Relaxed structures: Mo2Pd3

Films of Mo2Pd3 were cut with (001) or (101) faces. Each has the bulk's composition, and bare surfaces. Indices refer to the conventional cell of the ordered crystal (I4/mmm). On the cubic axes of the simpler crystal in which Mo and Pd aren't told apart, (001) is of the type {100} and (101) is of the type {551}. The in-plane lattice was held at the bulk's, and all atoms relaxed.

The (001) surface of Mo2Pd3 (I4/mmm), 9.9 Å film, relaxed in r2SCAN (VASP):
5
Lattice="2.7351 0 0 0 2.7351 0 0 0 20.8627" pbc="T T F"
Pd 1.368 1.368 6.506
Mo 0 0 8.39
Pd 1.368 1.368 10.431
Mo 0 0 12.472
Pd 1.368 1.368 14.357

The (001) surface of Mo2Pd3 (I4/mmm), 9.9 Å film, relaxed in PBEsol (Quantum ESPRESSO):
5
Lattice="2.7169 0 0 0 2.7169 0 0 0 20.8627" pbc="T T F"
Pd 1.358 1.358 6.542
Mo 0 0 8.407
Pd 1.358 1.358 10.431
Mo 0 0 12.456
Pd 1.358 1.358 14.321

The (101) surface of Mo2Pd3 (I4/mmm), 8.1 Å film, relaxed in r2SCAN (VASP):
15
Lattice="2.7351 0 0 -1.3675 10.1255 0 0 0 20.5292" pbc="T T F"
Mo 1.368 1.754 6.666
Pd 1.368 5.951 7.047
Pd 1.368 9.729 7.523
Pd 0 3.63 7.941
Mo 0 7.562 8.668
Mo 1.368 1.464 9.109
Pd 1.368 5.472 9.742
Pd 1.368 9.382 10.265
Pd 0 3.167 10.787
Mo 0 7.174 11.42
Mo 1.368 1.077 11.861
Pd 1.368 5.009 12.588
Pd 1.368 9.035 13.006
Pd 0 2.688 13.482
Mo 0 6.885 13.863

The (101) surface of Mo2Pd3 (I4/mmm), 8.1 Å film, relaxed in PBEsol (Quantum ESPRESSO):
15
Lattice="2.7169 0 0 -1.3585 10.0275 0 0 0 20.5292" pbc="T T F"
Mo 1.358 1.743 6.684
Pd 1.358 5.881 7.073
Pd 1.358 9.641 7.55
Pd 0 3.592 7.973
Mo 0 7.485 8.675
Mo 1.358 1.452 9.124
Pd 1.358 5.413 9.745
Pd 1.358 9.291 10.265
Pd 0 3.142 10.784
Mo 0 7.103 11.405
Mo 1.358 1.07 11.854
Pd 1.358 4.964 12.557
Pd 1.358 8.942 12.98
Pd 0 2.675 13.456
Mo 0 6.813 13.845
